Relaxed structures: In4N3Cl3

Films of In4N3Cl3 with (010) faces were cut to different thicknesses. Each has the bulk's composition, and bare surfaces. Indices refer to the conventional cell of the ordered crystal (Cm). The in-plane lattice was held at the bulk's, and all atoms relaxed.

The (010) surface of In4N3Cl3 (Cm), 7.6 Å film, relaxed in PBEsol (VASP):
40
Lattice="7.8119 -0.001 0 -3.5959 13.9357 0 0 0 18.6742" pbc="T T F"
Cl -0.17 3.38 4.735
Cl 1.472 6.393 5.503
In -0.289 1.473 6.219
N 5.218 5.96 6.262
N 5.719 0.321 6.387
Cl -2.528 10.207 6.436
Cl 1.691 10.406 6.354
In -0.587 5.49 6.518
N -2.582 13.783 6.712
In 3.403 12.419 6.772
In 5.248 7.903 7.145
In 1.488 8.177 7.51
N -0.431 7.375 7.903
In 4.246 5.191 7.985
Cl -0.309 3.473 8.103
Cl 3.343 2.925 8.236
N 3.319 7.446 8.211
In 5.391 0.482 8.407
In -2.605 13.795 8.792
N 3.314 12.748 8.881
N 5.111 5.78 9.793
In -0.807 6.827 9.882
In 3.593 7.45 10.268
Cl 1.546 9.893 10.438
N 5.117 0.478 10.464
Cl -2.107 10.441 10.571
In 2.448 12.159 10.689
N 1.367 0.407 10.771
In 3.286 1.209 11.164
In 7.045 0.936 11.529
In 5.201 5.451 11.902
N -0.784 6.815 11.962
Cl -0.73 3.239 12.238
In -2.385 12.458 12.156
Cl 3.489 3.438 12.32
N 3.921 7.289 12.288
N 3.42 12.928 12.413
In -2.087 8.441 12.456
Cl -0.326 13.361 13.171
Cl -1.968 10.348 13.939
